Relaxed structures: LiInO2

In LiInO2, every In atom was replaced by Al or Ga. Each began in the structure of LiInO2, and the atoms and the lattice relaxed within its symmetry.

LiInO2 (I41/amd), relaxed in PBEsol (Quantum ESPRESSO):
{"group": "I4_1/amd", "origin": 2, "cell": {"a": 4.327, "c": 9.253}, "sites": [["In", "4b", 0, 0.25, 0.375], ["Li", "4a", 0, 0.25, 0.875], ["O", "8e", 0, 0.25, 0.1403]]}

LiInO2 (I41/amd), relaxed in WC (SIESTA):
{"group": "I4_1/amd", "origin": 2, "cell": {"a": 4.384, "c": 9.263}, "sites": [["In", "4b", 0, 0.25, 0.375], ["Li", "4a", 0, 0.25, 0.875], ["O", "8e", 0, 0.25, 0.1393]]}

LiAlO2 (I41/amd), relaxed in r2SCAN+rVV10 (VASP):
{"group": "I4_1/amd", "origin": 2, "cell": {"a": 3.861, "c": 8.256}, "sites": [["Al", "4b", 0, 0.25, 0.375], ["Li", "4a", 0, 0.25, 0.875], ["O", "8e", 0, 0.25, 0.1478]]}

LiGaO2 (I41/amd), relaxed in r2SCAN+rVV10 (VASP):
{"group": "I4_1/amd", "origin": 2, "cell": {"a": 4.027, "c": 8.471}, "sites": [["Ga", "4b", 0, 0.25, 0.375], ["Li", "4a", 0, 0.25, 0.875], ["O", "8e", 0, 0.25, 0.1446]]}

LiGaO2 (I41/amd), relaxed in WC (SIESTA):
{"group": "I4_1/amd", "origin": 2, "cell": {"a": 4.077, "c": 8.567}, "sites": [["Ga", "4b", 0, 0.25, 0.375], ["Li", "4a", 0, 0.25, 0.875], ["O", "8e", 0, 0.25, 0.146]]}

LiGaO2 (I41/amd), held on the lattice of LiInO2, relaxed in PBEsol (Quantum ESPRESSO):
{"group": "I4_1/amd", "origin": 2, "cell": {"a": 4.327, "c": 9.253}, "sites": [["Ga", "4b", 0, 0.25, 0.375], ["Li", "4a", 0, 0.25, 0.875], ["O", "8e", 0, 0.25, 0.163]]}

LiGaO2 (I41/amd), held on the lattice of LiInO2, relaxed in r2SCAN+rVV10 (VASP):
{"group": "I4_1/amd", "origin": 2, "cell": {"a": 4.334, "c": 9.188}, "sites": [["Ga", "4b", 0, 0.25, 0.375], ["Li", "4a", 0, 0.25, 0.875], ["O", "8e", 0, 0.25, 0.1617]]}
